Relaxed structures: Pt7Cu

In Pt7Cu, one Pt atom in 28 (next to 12 Pt) was replaced by Co, Zn or Ag. All runs used one cell of 32 atoms, in which the atoms and the lattice relaxed.

Co substituting for Pt (next to 12 Pt) in Pt7Cu (Fm-3m), 1 in 28, spin-polarized, relaxed in r2SCAN:
{"group": "Pm-3m", "cell": {"a": 7.786}, "sites": [["Co", "1a", 0, 0, 0], ["Cu", "1b", 0.5, 0.5, 0.5], ["Cu", "3d", 0, 0, 0.5], ["Pt", "3c", 0, 0.5, 0.5], ["Pt", "12i", 0, 0.2464, 0.2464], ["Pt", "12j", 0.2486, 0.2486, 0.5]]}

Co substituting for Pt (next to 12 Pt) in Pt7Cu (Fm-3m), 1 in 28, spin-polarized, relaxed in PBEsol:
{"group": "Pm-3m", "cell": {"a": 7.74}, "sites": [["Co", "1a", 0, 0, 0], ["Cu", "1b", 0.5, 0.5, 0.5], ["Cu", "3d", 0, 0, 0.5], ["Pt", "3c", 0, 0.5, 0.5], ["Pt", "12i", 0, 0.2464, 0.2464], ["Pt", "12j", 0.2488, 0.2488, 0.5]]}

Co substituting for Pt (next to 12 Pt) in Pt7Cu (Fm-3m), 1 in 28, spin-polarized, relaxed in HSE06 (doubtful):
{"group": "Pm-3m", "cell": {"a": 7.78}, "sites": [["Co", "1a", 0, 0, 0], ["Cu", "1b", 0.5, 0.5, 0.5], ["Cu", "3d", 0, 0, 0.5], ["Pt", "3c", 0, 0.5, 0.5], ["Pt", "12i", 0, 0.2471, 0.2471], ["Pt", "12j", 0.2483, 0.2483, 0.5]]}

Zn substituting for Pt (next to 12 Pt) in Pt7Cu (Fm-3m), 1 in 28, relaxed in r2SCAN:
{"group": "Pm-3m", "cell": {"a": 7.796}, "sites": [["Cu", "1b", 0.5, 0.5, 0.5], ["Cu", "3d", 0, 0, 0.5], ["Pt", "3c", 0, 0.5, 0.5], ["Pt", "12i", 0, 0.2475, 0.2475], ["Pt", "12j", 0.2487, 0.2487, 0.5], ["Zn", "1a", 0, 0, 0]]}

Zn substituting for Pt (next to 12 Pt) in Pt7Cu (Fm-3m), 1 in 28, relaxed in PBEsol:
{"group": "Pm-3m", "cell": {"a": 7.753}, "sites": [["Cu", "1b", 0.5, 0.5, 0.5], ["Cu", "3d", 0, 0, 0.5], ["Pt", "3c", 0, 0.5, 0.5], ["Pt", "12i", 0, 0.2478, 0.2478], ["Pt", "12j", 0.2488, 0.2488, 0.5], ["Zn", "1a", 0, 0, 0]]}

Zn substituting for Pt (next to 12 Pt) in Pt7Cu (Fm-3m), 1 in 28, relaxed in HSE06:
{"group": "Pm-3m", "cell": {"a": 7.779}, "sites": [["Cu", "1b", 0.5, 0.5, 0.5], ["Cu", "3d", 0, 0, 0.5], ["Pt", "3c", 0, 0.5, 0.5], ["Pt", "12i", 0, 0.2474, 0.2474], ["Pt", "12j", 0.2485, 0.2485, 0.5], ["Zn", "1a", 0, 0, 0]]}

Ag substituting for Pt (next to 12 Pt) in Pt7Cu (Fm-3m), 1 in 28, relaxed in r2SCAN:
{"group": "Pm-3m", "cell": {"a": 7.814}, "sites": [["Ag", "1a", 0, 0, 0], ["Cu", "1b", 0.5, 0.5, 0.5], ["Cu", "3d", 0, 0, 0.5], ["Pt", "3c", 0, 0.5, 0.5], ["Pt", "12i", 0, 0.2509, 0.2509], ["Pt", "12j", 0.2496, 0.2496, 0.5]]}

Ag substituting for Pt (next to 12 Pt) in Pt7Cu (Fm-3m), 1 in 28, relaxed in PBEsol:
{"group": "Pm-3m", "cell": {"a": 7.77}, "sites": [["Ag", "1a", 0, 0, 0], ["Cu", "1b", 0.5, 0.5, 0.5], ["Cu", "3d", 0, 0, 0.5], ["Pt", "3c", 0, 0.5, 0.5], ["Pt", "12i", 0, 0.2509, 0.2509], ["Pt", "12j", 0.2497, 0.2497, 0.5]]}

Ag substituting for Pt (next to 12 Pt) in Pt7Cu (Fm-3m), 1 in 28, relaxed in HSE06:
{"group": "Pm-3m", "cell": {"a": 7.796}, "sites": [["Ag", "1a", 0, 0, 0], ["Cu", "1b", 0.5, 0.5, 0.5], ["Cu", "3d", 0, 0, 0.5], ["Pt", "3c", 0, 0.5, 0.5], ["Pt", "12i", 0, 0.2509, 0.2509], ["Pt", "12j", 0.2494, 0.2494, 0.5]]}
